Crystal record: HfNbMo2 (P2/m)

HfNbMo2 was derived from ScNbMo2 (P2/m; itself made from TiMo by substitution) by replacing Sc by Hf.

Method
We optimised the atoms and lattice with plane-wave PBEsol, keeping the symmetry. For comparison we relaxed it with the machine-learned potential PET-MAD-S 1.6 and r2SCAN.

Computing times, on virtual CPUs of a shared Intel Xeon (Granite Rapids) server
Method | k-points | One run
PBEsol | 13×8×7 | 1.7 min on 1 CPU
r2SCAN | 13×8×7 | 2.5 min on 1 CPU
PET-MAD-S 1.6 | n/a | under 1 s on 1 CPU
One run is the wall time to compute the 4-atom cell from scratch, at fixed geometry with those k-points, plus any analysis of its bands, orbitals and charges, which differs between methods.

The density of states is a broadened average over interpolated bands, and can be 20% or more from the value at the Fermi level itself. The Fermi velocity is from interpolated bands, which at times puts it 10 to 20% too low.

Structure
{"space_group": "P2/m (No. 10)", "abc_angstrom": [2.885, 4.432, 5.381], "angles": [90, 99.42, 90], "sites": [["Hf", "1f", 0, 0.5, 0.5], ["Nb", "1e", 0.5, 0.5, 0], ["Mo", "2m", 0.2611, 0, 0.2451]]}

Stability
At 0 K, PBEsol finds no imaginary vibration at the zone centre.

Properties
Property | PBEsol | PET-MAD-S 1.6 | r2SCAN
Formation energy (eV/atom) | 0.015 | −0.001 | 0.026
Volume per atom (Å³) | 16.97 | 17.48 | 17.42
Bulk modulus (GPa) | n/a | 152 | n/a
Density of states at E_F (states/eV per atom) | 1.05 | n/a | 0.99
Highest phonon at Γ (cm⁻¹) | 230 | 217 | n/a
Mean Fermi velocity (10⁵ m/s) | 4.4 | n/a | 4.5

It has no band gap in PBEsol, and the states at the Fermi level are mainly Mo d, Hf d and Nb d.